Relaxed structures: BeAgGaS3

One point defect at a time was put into BeAgGaS3: Ga vacancy; Be-on-Ag antisite. The perfect cell has 36 atoms. Its lattice was held, and the atoms relaxed.

A neutral Ga vacancy in BeAgGaS3 (P-1), 36-atom cell, relaxed in LDA (GPAW):
35
Lattice="-3.5171 2.0852 6.1136 6.1816 -3.4355 6.5331 -0.0373 11.1754 -0.0831" pbc="T T T"
S 1.004 9.345 1.235
S 0.827 2.071 1.385
S 1.24 5.889 1.822
Ag 2.027 0.138 2.32
S -1.374 1.884 4.413
S 1.596 7.413 4.459
S -1.247 5.723 4.738
Ag 3.94 7.17 4.66
S 2.087 -0.109 4.793
S -1.35 9.58 4.876
Ag 0.928 1.975 5.123
Ga -2.307 3.738 5.21
S 1.936 4.109 5.162
Be -2.319 11.454 5.223
Be 4.123 -0.06 5.352
Be 0.812 5.797 5.448
Ga 0.843 9.244 5.416
Ga -1.505 6.096 7.049
Be -1.554 9.626 6.987
Be 4.984 -1.627 7.211
Be 1.831 4.292 7.167
Ga 4.933 6.075 7.16
Ga 1.82 0.6 7.299
S 4.086 0.324 7.426
S 0.707 5.985 7.591
S 0.551 9.872 7.678
Ag 5.129 2.479 7.776
S 3.708 4.371 8.016
S 4.198 7.971 8.117
S 0.964 2.687 8.297
Ag 1.806 7.938 8.647
S 1.301 3.496 10.205
Ag 3.556 4.308 10.481
S 1.968 7.451 11.126
S 1.627 0.264 11.198

A neutral Be-on-Ag antisite in BeAgGaS3 (P-1), 36-atom cell, relaxed in LDA (GPAW):
36
Lattice="-3.5171 2.0852 6.1136 6.1816 -3.4355 6.5331 -0.0373 11.1754 -0.0831" pbc="T T T"
S 1.094 5.709 1.153
S 1.037 9.298 1.171
S 0.776 1.976 1.276
Ga 2.025 3.804 2.214
Ag -1.128 5.583 2.181
Ag 0.863 2.139 4.051
S -1.538 1.947 4.304
S 1.605 7.445 4.339
S -1.252 5.849 4.585
S -1.432 9.511 4.694
S 2.117 0.108 4.858
Ga -2.315 3.878 5.129
S 1.937 4.113 5.053
Be -2.462 7.529 5.217
Ga 0.837 9.332 5.181
Be -2.315 11.441 5.164
Be 0.726 5.924 5.395
Be 4.23 0.268 5.526
Ga 4.207 3.767 5.508
Be -1.529 9.598 6.888
Be 4.92 -1.637 7.209
Ga 1.763 0.486 7.196
Be 1.781 4.016 7.246
Ga 4.964 6.086 7.304
S 0.714 5.767 7.478
S 0.5 9.72 7.514
S 3.986 0.201 7.633
S 3.841 4.124 7.776
S 1 2.347 8.101
S 4.143 7.944 8.134
Ag -1.402 2.225 8.303
Ag 1.757 7.761 8.419
Ag 0.474 9.697 10.285
S 1.757 4.01 10.88
S 1.824 7.785 11.057
S 1.605 0.539 11.189
